Rb2AgHoF6 (P4/mcc)

Rb2AgHoF6 was derived from Rb2NaHoF6 (I4/m) by replacing Na by Ag, then rearranging the Ag and Ho atoms into a pattern of space group P4/mcc.

Method
PBEsol: plane-wave DFT (VASP), gave the structure
SevenNet-0: machine-learned potential, relaxed for itself
r2SCAN: meta-GGA DFT (VASP), at the PBEsol geometry

Computing times, on virtual CPUs of a shared Intel Xeon server
Method | k-points | One run
PBEsol (VASP) | 5×5×3 | 36 min on 16 CPUs
r2SCAN (VASP) | 5×5×3 | 42 min on 16 CPUs
mBEEF (VASP) | 5×5×3 | 37 min on 16 CPUs
HSE06 (VASP) | 3×3×2 | 1.8 h on 16 CPUs
SevenNet-0 | n/a | under 1 s on 1 CPU
One run is the wall time to compute the 20-atom cell from scratch, at fixed geometry with those k-points, plus any analysis of its bands, orbitals and charges, which differs between methods.

PBEsol: Without U the 4f levels lie too near the Fermi level. r2SCAN: Without U the 4f levels lie too near the Fermi level. The spins were started parallel, and another order may lie lower.

Structure
data_Rb2AgHoF6
_symmetry_space_group_name_H-M 'P4/mcc'
_symmetry_Int_Tables_number 124
_cell_length_a 6.479
_cell_length_b 6.479
_cell_length_c 8.868
_cell_angle_alpha 90
_cell_angle_beta 90
_cell_angle_gamma 90
loop_
_atom_site_label
_atom_site_fract_x
_atom_site_fract_y
_atom_site_fract_z
F1 0 0 0.25
F2 0.5 0.5 0.25
F3 0.2136 0.3351 0
Ag1 0 0 0
Ho1 0.5 0.5 0
Rb1 0 0.5 0.25

Rb has 4 F at 2.82 Å; Ho has 6 F at 2.14 to 2.22 Å; Ag has 6 F at 2.22 to 2.58 Å.

Properties
Property | Method and value
Band gap (eV) | r2SCAN gives 1.17
Formation energy (eV/atom) | PBEsol gives −2.863, SevenNet-0 gives −2.941
Spin moment per atom (μB) | PBEsol gives 0.40, r2SCAN gives 0.40
Volume per atom (Å³) | PBEsol gives 18.62, SevenNet-0 gives 20.08

Stability
At 0 K, SevenNet-0 finds it unstable, with imaginary vibration at the zone centre (down to 56i cm⁻¹). In PBEsol another ordering, of space group I4/m, lies 26 meV/atom lower.